Relaxed structures: BiIn3Te6

Sheets with different numbers of (001) layers were taken from layered BiIn3Te6, stacked as in the bulk. Indices refer to the conventional cell of the ordered crystal (P21/m). Each sheet stands free in vacuum, and its atoms and in-plane lattice relaxed.

BiIn3Te6 (P21/m), relaxed in rVV10:
{"group": "P2_1/m", "cell": {"a": 12.549, "b": 4.361, "c": 13.9, "beta": 115.65}, "sites": [["Bi", "2e", 0.0181, 0.75, 0.2408], ["In", "2e", 0.2084, 0.75, 0.6658], ["In", "2e", 0.2728, 0.25, 0.0673], ["In", "2e", 0.4675, 0.75, 0.316], ["Te", "2e", 0.047, 0.25, 0.4102], ["Te", "2e", 0.0874, 0.75, 0.9649], ["Te", "2e", 0.2488, 0.25, 0.8149], ["Te", "2e", 0.2833, 0.25, 0.2846], ["Te", "2e", 0.3583, 0.75, 0.5603], ["Te", "2e", 0.454, 0.75, 0.1029]]}

A sheet of BiIn3Te6 (P21/m), 1 layer, relaxed in r2SCAN+D3(BJ):
20
Lattice="12.5218 0 0 0 4.2406 0 0 0 24.0193" pbc="T T F"
Te 5.487 3.18 6.597
Te 10.546 3.18 6.972
In 7.894 3.18 7.954
In 4.004 1.06 8.083
Te 1.933 3.18 8.419
Bi 11.164 1.06 9.084
Te 8.259 1.06 9.795
Te 5.036 1.06 10.702
In 3.001 3.18 11.122
Te 11.151 3.18 11.64
Te 1.371 1.06 12.379
In 9.521 1.06 12.897
Te 7.486 3.18 13.317
Te 4.263 3.18 14.224
Bi 1.358 3.18 14.936
Te 10.589 1.06 15.601
In 8.517 3.18 15.936
In 4.628 1.06 16.066
Te 1.976 1.06 17.047
Te 7.035 1.06 17.422

A sheet of BiIn3Te6 (P21/m), 1 layer, relaxed in rVV10:
20
Lattice="12.5508 0 0 0 4.3242 0 0 0 24.0193" pbc="T T F"
Te 5.524 3.243 6.48
Te 10.699 3.243 6.882
In 7.979 3.243 7.863
In 4.042 1.081 8.005
Te 1.903 3.243 8.334
Bi 11.335 1.081 9.007
Te 8.331 1.081 9.744
Te 5.095 1.081 10.691
In 3.011 3.243 11.094
Te 11.234 3.243 11.652
Te 1.317 1.081 12.368
In 9.54 1.081 12.925
Te 7.456 3.243 13.329
Te 4.22 3.243 14.275
Bi 1.216 3.243 15.012
Te 10.647 1.081 15.685
In 8.509 3.243 16.015
In 4.571 1.081 16.157
Te 1.851 1.081 17.137
Te 7.027 1.081 17.539

A sheet of BiIn3Te6 (P21/m), 2 layers, relaxed in r2SCAN+D3(BJ):
40
Lattice="12.47 0 0 0 4.2511 0 0 0 36.5486" pbc="T T F"
Te 5.402 3.188 6.64
Te 10.475 3.188 6.942
In 7.837 3.188 7.949
In 3.952 1.063 8.15
Te 1.884 3.188 8.512
Bi 11.109 1.063 9.054
Te 8.211 1.063 9.783
Te 5 1.063 10.765
In 2.981 3.188 11.208
Te 11.104 3.188 11.584
Te 1.346 1.063 12.466
In 9.472 1.063 12.856
Te 7.456 3.188 13.326
Te 4.233 3.188 14.336
Bi 1.308 3.188 14.978
Te 10.6 1.063 15.527
In 8.544 3.188 15.923
In 4.617 1.063 16.179
Te 1.923 1.063 17.088
Te 7.1 1.063 17.434
Te 11.349 3.188 19.115
Te 4.056 3.188 19.461
In 1.362 3.188 20.37
In 9.905 1.063 20.626
Te 7.849 3.188 21.021
Bi 4.671 1.063 21.571
Te 1.746 1.063 22.213
Te 10.993 1.063 23.222
In 8.977 3.188 23.693
Te 4.633 3.188 24.083
Te 7.346 1.063 24.965
In 2.998 1.063 25.34
Te 0.979 3.188 25.783
Te 10.238 3.188 26.766
Bi 7.34 3.188 27.495
Te 4.095 1.063 28.036
In 2.027 3.188 28.399
In 10.612 1.063 28.6
Te 7.975 1.063 29.607
Te 0.577 1.063 29.909

A sheet of BiIn3Te6 (P21/m), 2 layers, relaxed in rVV10:
40
Lattice="12.5468 0 0 0 4.3405 0 0 0 36.5486" pbc="T T F"
Te 5.475 3.255 6.485
Te 10.66 3.255 6.838
In 7.95 3.255 7.836
In 4.008 1.085 8.019
Te 1.873 3.255 8.368
Bi 11.302 1.085 8.962
Te 8.305 1.085 9.712
Te 5.073 1.085 10.702
In 3 3.255 11.124
Te 11.231 3.255 11.576
Te 1.301 1.085 12.406
In 9.536 1.085 12.865
Te 7.466 3.255 13.305
Te 4.231 3.255 14.297
Bi 1.219 3.255 15.011
Te 10.703 1.085 15.589
In 8.575 3.255 15.973
In 4.627 1.085 16.17
Te 1.884 1.085 17.136
Te 7.124 1.085 17.52
Te 11.438 3.255 19.029
Te 4.132 3.255 19.413
In 1.389 3.255 20.379
In 9.987 1.085 20.576
Te 7.86 3.255 20.96
Bi 4.797 1.085 21.537
Te 1.785 1.085 22.252
Te 11.097 1.085 23.244
In 9.027 3.255 23.684
Te 4.715 3.255 24.143
Te 7.331 1.085 24.973
In 3.016 1.085 25.425
Te 0.943 3.255 25.847
Te 10.258 3.255 26.837
Bi 7.26 3.255 27.587
Te 4.143 1.085 28.18
In 2.008 3.255 28.529
In 10.613 1.085 28.712
Te 7.903 1.085 29.711
Te 0.541 1.085 30.063
